TiTaC (I41md)

This crystal was built from TiVC (I41md; itself made from Ti2C by substitution) by replacing V by Ta.

How was it computed?
Structure relaxed by r2SCAN in a DFT program. Relaxed separately: the hybrid HSE06.

Computing times, on virtual CPUs of a shared AMD EPYC server
Method | k-points | One run
r2SCAN | 7×7×7 | 87 s on 1 CPU
r2SCAN+SOC | 7×7×7 | 1.7 min on 2 CPUs
HSE06 | 7×7×7 | 83 s on 8 CPUs
One run is the wall time to compute the 12-atom cell from scratch, at fixed geometry with those k-points, plus any analysis of its bands, orbitals and charges, which differs between methods.

The formation energy's elemental references include diamond-cubic C. The resistivity is only the part that phonons cause in a perfect, ordered crystal, by the Boltzmann equation with harmonic phonons and no thermal expansion. In tests, half of 74 compounds measured 1.1 to 2 times r2SCAN's value, or 1.2 to 2.1 times PBEsol's, in part from their defects. A quarter measured more, carbides often several times as much, and a few about a third less than was computed. Spin-orbit coupling is left out, and can matter with Ta: in tests with Ta, W, Re, Ir and Pt, leaving it out put the resistivity 4 to 36% low. The mean over directions is the inverse of the mean conductivity, and is near a polycrystal's value. HSE06 tends to make a metal's bands too wide and its moments too large, so a GGA is often nearer to measurement.

Where are the atoms?
The crystal is tetragonal (I41md). Its primitive cell in POSCAR format:
TiTaC
1.0
-3.0428 3.0428 4.3561
3.0428 -3.0428 4.3561
3.0428 3.0428 -4.3561
C Ti Ta
4 4 4
Direct
0.6277 0.8824 0.2547
0.6277 0.3729 0.7453
0.1229 0.8777 0.2453
0.6324 0.8777 0.7547
0.8645 0.1205 0.7439
0.8705 0.6266 0.7561
0.8705 0.1145 0.2439
0.3766 0.1205 0.2561
0.3768 0.6254 0.2486
0.3768 0.1282 0.7514
0.8782 0.6268 0.2514
0.3754 0.6268 0.7486

What does the calculation predict?
Property | Method and value
Formation energy (eV/atom) | r2SCAN gives −0.695, HSE06 gives −0.716
Volume per atom (Å³) | r2SCAN gives 13.44, HSE06 gives 13.30
Resistivity from phonons at 300 K (mean over directions), in μΩ cm | r2SCAN gives 30.1

It has no band gap in r2SCAN, and the states at the Fermi level are mainly Ti d and Ta d. It has none in HSE06 either.

What is known of its stability?
At 0 K, r2SCAN finds no imaginary vibration in a supercell of 96 atoms.